Relaxed structures: CoPtNi4

In CoPtNi4, every Pt atom was replaced by Mn, Pd or In. Each began in the structure of CoPtNi4, and the atoms and the lattice relaxed within its symmetry.

CoPtNi4 (Pm), spin-polarized, relaxed in r2SCAN:
{"group": "Pm", "cell": {"a": 4.362, "b": 2.577, "c": 6.176, "beta": 90.52}, "sites": [["Co", "1a", 0.6717, 0, 0.344], ["Ni", "1a", 0.3315, 0, 0.6529], ["Ni", "1a", 0.9988, 0, 0.0037], ["Ni", "1b", 0.1603, 0.5, 0.3389], ["Ni", "1b", 0.8392, 0.5, 0.6616], ["Pt", "1b", 0.4983, 0.5, 0.9989]]}

CoMnNi4 (Pm), spin-polarized, relaxed in r2SCAN:
{"group": "Pm", "cell": {"a": 4.322, "b": 2.519, "c": 6.097, "beta": 90.27}, "sites": [["Co", "1a", 0.6751, 0, 0.3439], ["Mn", "1b", 0.4965, 0.5, 0.9978], ["Ni", "1a", 0.3276, 0, 0.66], ["Ni", "1a", 0.9956, 0, 0.0015], ["Ni", "1b", 0.1668, 0.5, 0.3283], ["Ni", "1b", 0.8383, 0.5, 0.6685]]}

CoPdNi4 (Pm), spin-polarized, relaxed in r2SCAN:
{"group": "Pm", "cell": {"a": 4.373, "b": 2.543, "c": 6.168, "beta": 90.01}, "sites": [["Co", "1a", 0.6713, 0, 0.3443], ["Ni", "1a", 0.3325, 0, 0.6522], ["Ni", "1a", 0.9978, 0, 0.004], ["Ni", "1b", 0.1592, 0.5, 0.3372], ["Ni", "1b", 0.8415, 0.5, 0.6635], ["Pd", "1b", 0.4977, 0.5, 0.9986]]}

CoInNi4 (Pm), spin-polarized, relaxed in r2SCAN:
{"group": "Pm", "cell": {"a": 4.357, "b": 2.678, "c": 6.264, "beta": 92.63}, "sites": [["Co", "1a", 0.6822, 0, 0.3586], ["In", "1b", 0.4888, 0.5, 0.9952], ["Ni", "1a", 0.3325, 0, 0.6432], ["Ni", "1a", 0.9894, 0, 0.0037], ["Ni", "1b", 0.1546, 0.5, 0.3371], ["Ni", "1b", 0.8525, 0.5, 0.6622]]}

CoMnNi4 (Pm), held on the lattice of CoPtNi4, spin-polarized, relaxed in PBEsol:
{"group": "Pm", "cell": {"a": 4.328, "b": 2.56, "c": 6.137, "beta": 90.6}, "sites": [["Co", "1a", 0.6731, 0, 0.3414], ["Mn", "1b", 0.4974, 0.5, 0.9984], ["Ni", "1a", 0.3297, 0, 0.6616], ["Ni", "1a", 0.9966, 0, 0.002], ["Ni", "1b", 0.1678, 0.5, 0.3281], ["Ni", "1b", 0.8355, 0.5, 0.6684]]}

CoMnNi4 (Pm), held on the lattice of CoPtNi4, spin-polarized, relaxed in r2SCAN:
{"group": "Pm", "cell": {"a": 4.362, "b": 2.577, "c": 6.176, "beta": 90.52}, "sites": [["Co", "1a", 0.6758, 0, 0.3457], ["Mn", "1b", 0.4965, 0.5, 0.9976], ["Ni", "1a", 0.327, 0, 0.6592], ["Ni", "1a", 0.9954, 0, 0.0014], ["Ni", "1b", 0.1663, 0.5, 0.3278], ["Ni", "1b", 0.8389, 0.5, 0.6682]]}
